Computed properties of GaBrI2 (C2/m)

The starting structure is a calculated one, made by putting other elements into a structure from the Materials Project or the Crystallography Open Database and relaxing it with the learned potential PET-OMat.

The geometry is from HSE06+D3 (VASP, 450 eV cutoff) under symmetry constraints. Values from r2SCAN+D3(BJ) (our DFT code) and the machine-learned potential PET-OMAD-S+D3(BJ) follow a separate relaxation.

Computing times, on virtual CPUs of a shared AMD EPYC server
Method | k-points | One run
HSE06+D3 (VASP) | 2×2×2 | not given
r2SCAN+D3(BJ) (our DFT code) | 4×4×4 | 59 s on 1 CPU
r2SCAN (GPAW) | 4×4×4 | not given
OFR2 (VASP) | 4×4×4 | not given
HISS+SOC (our DFT code) | 2×2×2 | 2.7 min on 2 CPUs
PET-OMAD-S+D3(BJ) | n/a | under 1 s on 1 CPU
One run is the wall time to compute the 8-atom cell from scratch, at fixed geometry with those k-points, plus any analysis of its bands, orbitals and charges, which differs between methods. Semilocal runs correct the energies, forces and stresses of HSE06+D3 (VASP) for a coarse k-mesh, and a single run's time leaves them out.

Spin-orbit coupling is left out of the properties listed below, though the crystal holds I. The formation energy's elemental references include the Br2 molecule and the I2 molecule. HSE06+D3 (VASP): In tests on layered crystals, this functional mostly had a layer's own lattice within 1%, but put the layers 2 to 3% too far apart. The HSE06+D3 k-mesh is coarse, which can put its gap about 0.1 eV off.

Property | Method and value
Band gap (eV) | HSE06+D3 gives 3.69, r2SCAN+D3(BJ) gives 2.85
Formation energy (eV/atom) | r2SCAN+D3(BJ) gives −0.924, PET-OMAD-S+D3(BJ) gives −0.859
Volume per atom (Å³) | HSE06+D3 gives 44.16, r2SCAN+D3(BJ) gives 40.74, PET-OMAD-S+D3(BJ) gives 35.53
Bulk modulus (GPa) | PET-OMAD-S+D3(BJ) gives 12
Harmonic-mean electron mass (m_e) | r2SCAN+D3(BJ) gives 0.640

In HSE06+D3 the conduction edge is mainly Ga s and I p. LDA in the program GPAW disagrees on the harmonic-mean electron mass, giving 0.382 m_e. Local-orbital LDA in the program CP2K disagrees on the harmonic-mean electron mass, giving 0.391 m_e.

At 0 K, HSE06+D3 finds no imaginary vibration at the zone centre.

{"space_group": "C2/m (No. 12)", "abc_angstrom": [13.448, 8.07, 8.086], "angles": [90, 126.38, 90], "sites": [["Ga", "4i", 0.1515, 0, 0.0806], ["Br", "4g", 0, 0.2207, 0], ["I", "4i", 0.1861, 0, 0.8115], ["I", "4i", 0.3211, 0, 0.4525]]}